Relaxed structures: Zn5S3Se2

In Zn5S3Se2, every Zn atom was replaced by Mg, Cd or Hg. Each began in the structure of Zn5S3Se2, and the atoms and the lattice relaxed within its symmetry.

Zn5S3Se2 (R3m), relaxed in LDA (SIESTA):
{"group": "R3m", "cell": {"a": 3.847, "c": 47.348}, "sites": [["S", "3a", 0, 0, 0.0857], ["S", "3a", 0, 0, 0.2141], ["S", "3a", 0, 0, 0.4831], ["Se", "3a", 0, 0, 0.6856], ["Se", "3a", 0, 0, 0.9486], ["Zn", "3a", 0, 0, 0.1345], ["Zn", "3a", 0, 0, 0.2627], ["Zn", "3a", 0, 0, 0.5321], ["Zn", "3a", 0, 0, 0.7372], ["Zn", "3a", 0, 0, 0.9998]]}

Mg5S3Se2 (R3m), relaxed in r2SCAN (VASP):
{"group": "R3m", "cell": {"a": 4.083, "c": 49.804}, "sites": [["Mg", "3a", 0, 0, 0.2631], ["Mg", "3a", 0, 0, 0.468], ["Mg", "3a", 0, 0, 0.7368], ["Mg", "3a", 0, 0, 0.8653], ["Mg", "3a", 0, 0, 0.9998], ["S", "3a", 0, 0, 0.517], ["S", "3a", 0, 0, 0.786], ["S", "3a", 0, 0, 0.9145], ["Se", "3a", 0, 0, 0.0515], ["Se", "3a", 0, 0, 0.3147]]}

Mg5S3Se2 (R3m), relaxed in LDA (SIESTA):
{"group": "R3m", "cell": {"a": 4.075, "c": 49.55}, "sites": [["Mg", "3a", 0, 0, 0.0003], ["Mg", "3a", 0, 0, 0.1349], ["Mg", "3a", 0, 0, 0.2631], ["Mg", "3a", 0, 0, 0.532], ["Mg", "3a", 0, 0, 0.7371], ["S", "3a", 0, 0, 0.0855], ["S", "3a", 0, 0, 0.2137], ["S", "3a", 0, 0, 0.4829], ["Se", "3a", 0, 0, 0.6854], ["Se", "3a", 0, 0, 0.9485]]}

Cd5S3Se2 (R3m), relaxed in LDA (SIESTA):
{"group": "R3m", "cell": {"a": 4.155, "c": 50.934}, "sites": [["Cd", "3a", 0, 0, 0.1346], ["Cd", "3a", 0, 0, 0.263], ["Cd", "3a", 0, 0, 0.5322], ["Cd", "3a", 0, 0, 0.7369], ["Cd", "3a", 0, 0, 0.9999], ["S", "3a", 0, 0, 0.0854], ["S", "3a", 0, 0, 0.214], ["S", "3a", 0, 0, 0.483], ["Se", "3a", 0, 0, 0.6856], ["Se", "3a", 0, 0, 0.9488]]}

Hg5S3Se2 (R3m), relaxed in LDA (SIESTA):
{"group": "R3m", "cell": {"a": 4.204, "c": 51.367}, "sites": [["Hg", "3a", 0, 0, 0], ["Hg", "3a", 0, 0, 0.1346], ["Hg", "3a", 0, 0, 0.2627], ["Hg", "3a", 0, 0, 0.5323], ["Hg", "3a", 0, 0, 0.7375], ["S", "3a", 0, 0, 0.0852], ["S", "3a", 0, 0, 0.2138], ["S", "3a", 0, 0, 0.4828], ["Se", "3a", 0, 0, 0.6857], ["Se", "3a", 0, 0, 0.9488]]}
